Relaxed structures: Co3NiSi8

In Co3NiSi8, one Co atom in 6 (site 2 of 2) was replaced by Fe or Ru. All runs used one cell of 24 atoms, in which the atoms and the lattice relaxed.

Co3NiSi8 (Fmmm), relaxed in PBE (VASP):
{"group": "Fmmm", "cell": {"a": 7.585, "b": 7.604, "c": 10.729}, "sites": [["Co", "4b", 0, 0, 0.5], ["Co", "8f", 0.25, 0.25, 0.25], ["Ni", "4a", 0, 0, 0], ["Si", "16m", 0, 0.2478, 0.374], ["Si", "16n", 0.2479, 0, 0.3736]]}

Fe substituting for Co (site 2 of 2) in Co3NiSi8 (Fmmm), 1 in 6, relaxed in PBE (VASP):
{"group": "Cmmm", "cell": {"a": 7.587, "b": 10.756, "c": 7.596}, "sites": [["Co", "2d", 0, 0, 0.5], ["Co", "8m", 0.25, 0.25, 0.2513], ["Fe", "2b", 0, 0.5, 0], ["Ni", "2a", 0, 0, 0], ["Ni", "2c", 0, 0.5, 0.5], ["Si", "8n", 0, 0.126, 0.2518], ["Si", "8n", 0, 0.3743, 0.2467], ["Si", "8p", 0.2469, 0.3733, 0], ["Si", "8q", 0.2481, 0.1256, 0.5]]}

Ru substituting for Co (site 2 of 2) in Co3NiSi8 (Fmmm), 1 in 6, relaxed in PBE (VASP):
{"group": "Cmmm", "cell": {"a": 7.626, "b": 10.899, "c": 7.621}, "sites": [["Co", "2d", 0, 0, 0.5], ["Co", "8m", 0.25, 0.25, 0.2536], ["Ni", "2a", 0, 0, 0], ["Ni", "2c", 0, 0.5, 0.5], ["Ru", "2b", 0, 0.5, 0], ["Si", "8n", 0, 0.1261, 0.253], ["Si", "8n", 0, 0.3693, 0.2571], ["Si", "8p", 0.244, 0.1317, 0], ["Si", "8q", 0.2479, 0.1246, 0.5]]}
